Relaxed structures: TaV2Ge2

A uniaxial stress strained TaV2Ge2 along [100]. Positive strain is tensile. Indices refer to the conventional cell of the ordered crystal (P4/mbm). The atoms and the rest of the lattice relaxed, so that the only stress is the imposed one.

TaV2Ge2 (P4/mbm), relaxed in LDA (GPAW):
{"group": "P4/mbm", "cell": {"a": 6.678, "c": 3.183}, "sites": [["Ge", "4g", 0.1353, 0.3647, 0], ["Ta", "2a", 0, 0, 0], ["V", "4h", 0.1625, 0.6625, 0.5]]}

TaV2Ge2 (P4/mbm), relaxed in optPBE-vdW (VASP):
{"group": "P4/mbm", "cell": {"a": 6.79, "c": 3.286}, "sites": [["Ge", "4g", 0.1347, 0.3653, 0], ["Ta", "2a", 0, 0, 0], ["V", "4h", 0.1641, 0.6641, 0.5]]}

TaV2Ge2 (P4/mbm), relaxed in LAK (VASP):
{"group": "P4/mbm", "cell": {"a": 6.784, "c": 3.316}, "sites": [["Ge", "4g", 0.1325, 0.3675, 0], ["Ta", "2a", 0, 0, 0], ["V", "4h", 0.1675, 0.6675, 0.5]]}

TaV2Ge2 (P4/mbm), -1% uniaxial strain along [100], relaxed in r2SCAN (VASP):
{"group": "Pbam", "cell": {"a": 6.644, "b": 6.809, "c": 3.279}, "sites": [["Ge", "4g", 0.1286, 0.3631, 0], ["Ta", "2a", 0, 0, 0], ["V", "4h", 0.1799, 0.6536, 0.5]]}

TaV2Ge2 (P4/mbm), -1% uniaxial strain along [100], relaxed in PBEsol (VASP):
{"group": "Pbam", "cell": {"a": 6.656, "b": 6.795, "c": 3.216}, "sites": [["Ge", "4g", 0.1315, 0.3624, 0], ["Ta", "2a", 0, 0, 0], ["V", "4h", 0.1718, 0.6548, 0.5]]}

TaV2Ge2 (P4/mbm), -1% uniaxial strain along [100], relaxed in LDA (GPAW):
{"group": "Pbam", "cell": {"a": 6.611, "b": 6.747, "c": 3.184}, "sites": [["Ge", "4g", 0.132, 0.3621, 0], ["Ta", "2a", 0, 0, 0], ["V", "4h", 0.1713, 0.6547, 0.5]]}

TaV2Ge2 (P4/mbm), -1% uniaxial strain along [100], relaxed in LAK (VASP):
{"group": "Pbam", "cell": {"a": 6.716, "b": 6.877, "c": 3.313}, "sites": [["Ge", "4g", 0.1282, 0.3639, 0], ["Ta", "2a", 0, 0, 0], ["V", "4h", 0.1807, 0.6545, 0.5]]}

TaV2Ge2 (P4/mbm), +1% uniaxial strain along [100], relaxed in r2SCAN (VASP):
{"group": "Pbam", "cell": {"a": 6.641, "b": 6.778, "c": 3.286}, "sites": [["Ge", "4g", 0.1289, 0.6364, 0], ["Ta", "2a", 0, 0, 0], ["V", "4h", 0.1791, 0.345, 0.5]]}

TaV2Ge2 (P4/mbm), +1% uniaxial strain along [100], relaxed in PBEsol (VASP):
{"group": "Pbam", "cell": {"a": 6.658, "b": 6.79, "c": 3.217}, "sites": [["Ge", "4g", 0.1316, 0.6375, 0], ["Ta", "2a", 0, 0, 0], ["V", "4h", 0.1716, 0.345, 0.5]]}

TaV2Ge2 (P4/mbm), +1% uniaxial strain along [100], relaxed in LDA (GPAW):
{"group": "Pbam", "cell": {"a": 6.61, "b": 6.744, "c": 3.185}, "sites": [["Ge", "4g", 0.132, 0.6379, 0], ["Ta", "2a", 0, 0, 0], ["V", "4h", 0.1714, 0.3452, 0.5]]}

TaV2Ge2 (P4/mbm), +1% uniaxial strain along [100], relaxed in LAK (VASP):
{"group": "Pbam", "cell": {"a": 6.714, "b": 6.852, "c": 3.318}, "sites": [["Ge", "4g", 0.1286, 0.636, 0], ["Ta", "2a", 0, 0, 0], ["V", "4h", 0.1797, 0.3448, 0.5]]}

TaV2Ge2 (P4/mbm), +2% uniaxial strain along [100], relaxed in r2SCAN (VASP):
{"group": "Pbam", "cell": {"a": 6.621, "b": 6.845, "c": 3.277}, "sites": [["Ge", "4g", 0.128, 0.6377, 0], ["Ta", "2a", 0, 0, 0], ["V", "4h", 0.1812, 0.3483, 0.5]]}

TaV2Ge2 (P4/mbm), +2% uniaxial strain along [100], relaxed in PBEsol (VASP):
{"group": "Pbam", "cell": {"a": 6.639, "b": 6.858, "c": 3.206}, "sites": [["Ge", "4g", 0.1309, 0.6389, 0], ["Ta", "2a", 0, 0, 0], ["V", "4h", 0.1734, 0.3481, 0.5]]}

TaV2Ge2 (P4/mbm), +2% uniaxial strain along [100], relaxed in LDA (GPAW):
{"group": "Pbam", "cell": {"a": 6.589, "b": 6.811, "c": 3.175}, "sites": [["Ge", "4g", 0.1312, 0.6392, 0], ["Ta", "2a", 0, 0, 0], ["V", "4h", 0.1732, 0.3482, 0.5]]}

TaV2Ge2 (P4/mbm), +2% uniaxial strain along [100], relaxed in optPBE-vdW (VASP):
{"group": "Pbam", "cell": {"a": 6.684, "b": 6.927, "c": 3.285}, "sites": [["Ge", "4g", 0.1292, 0.6395, 0], ["Ta", "2a", 0, 0, 0], ["V", "4h", 0.1795, 0.3506, 0.5]]}

TaV2Ge2 (P4/mbm), +2% uniaxial strain along [100], relaxed in LAK (VASP):
{"group": "Pbam", "cell": {"a": 6.691, "b": 6.92, "c": 3.313}, "sites": [["Ge", "4g", 0.1273, 0.6376, 0], ["Ta", "2a", 0, 0, 0], ["V", "4h", 0.1831, 0.3493, 0.5]]}

TaV2Ge2 (P4/mbm), +2% uniaxial strain along [100], other dimensions held, relaxed in r2SCAN (VASP):
{"group": "Pbam", "cell": {"a": 6.711, "b": 6.845, "c": 3.284}, "sites": [["Ge", "4g", 0.1291, 0.6371, 0], ["Ta", "2a", 0, 0, 0], ["V", "4h", 0.1794, 0.3468, 0.5]]}

TaV2Ge2 (P4/mbm), +2% uniaxial strain along [100], other dimensions held, relaxed in PBEsol (VASP):
{"group": "Pbam", "cell": {"a": 6.723, "b": 6.858, "c": 3.216}, "sites": [["Ge", "4g", 0.1325, 0.6385, 0], ["Ta", "2a", 0, 0, 0], ["V", "4h", 0.1702, 0.3466, 0.5]]}

TaV2Ge2 (P4/mbm), +2% uniaxial strain along [100], other dimensions held, relaxed in LDA (GPAW):
{"group": "Pbam", "cell": {"a": 6.678, "b": 6.811, "c": 3.183}, "sites": [["Ge", "4g", 0.1329, 0.6388, 0], ["Ta", "2a", 0, 0, 0], ["V", "4h", 0.1696, 0.3467, 0.5]]}

TaV2Ge2 (P4/mbm), +2% uniaxial strain along [100], other dimensions held, relaxed in LAK (VASP):
{"group": "Pbam", "cell": {"a": 6.784, "b": 6.92, "c": 3.316}, "sites": [["Ge", "4g", 0.1288, 0.6362, 0], ["Ta", "2a", 0, 0, 0], ["V", "4h", 0.1796, 0.3454, 0.5]]}
